Relaxed structures: CdSe

Films of CdSe with (110) faces were cut to different thicknesses. Each has the bulk's composition, and bare surfaces. The in-plane lattice was held at the bulk's, and all atoms relaxed.

The (110) surface of CdSe (F-43m), 6.4 Å film, relaxed in PBEsol (GPAW):
6
Lattice="4.2948 0 0 0 6.0738 0 0 0 17.2941" pbc="T T F"
Se 0 4.547 6.331
Cd 2.147 3.278 6.942
Se 2.147 1.316 8.647
Cd 0 5.81 8.647
Cd 2.147 3.278 10.352
Se 0 4.547 10.964

The (110) surface of CdSe (F-43m), 8.6 Å film, relaxed in PBEsol (GPAW):
8
Lattice="4.2948 0 0 0 6.0738 0 0 0 19.4412" pbc="T T F"
Se 0 4.517 6.282
Cd 2.147 3.34 7.079
Cd 0 5.943 8.453
Se 2.147 1.385 8.762
Se 0 4.421 10.679
Cd 2.147 2.907 10.988
Cd 0 0.303 12.362
Se 2.147 1.48 13.16

The (110) surface of CdSe (F-43m), 10.7 Å film, relaxed in PBEsol (GPAW):
10
Lattice="4.2948 0 0 0 6.0738 0 0 0 21.5883" pbc="T T F"
Se 0 4.584 6.311
Cd 2.147 3.369 7.018
Cd 0 5.927 8.553
Se 2.147 1.389 8.669
Cd 2.147 2.939 10.794
Se 0 4.484 10.794
Se 2.147 1.389 12.919
Cd 0 5.927 13.036
Cd 2.147 3.369 14.57
Se 0 4.584 15.277

The (110) surface of CdSe (F-43m), 12.9 Å film, relaxed in PBEsol (GPAW):
12
Lattice="4.2948 0 0 0 6.0738 0 0 0 23.7353" pbc="T T F"
Se 0 4.576 6.293
Cd 2.147 3.383 7.052
Cd 0 5.97 8.495
Se 2.147 1.415 8.72
Se 0 4.48 10.718
Cd 2.147 2.953 10.884
Cd 0 5.99 12.851
Se 2.147 1.443 13.018
Se 0 4.451 15.015
Cd 2.147 2.933 15.24
Cd 0 0.346 16.683
Se 2.147 1.54 17.442
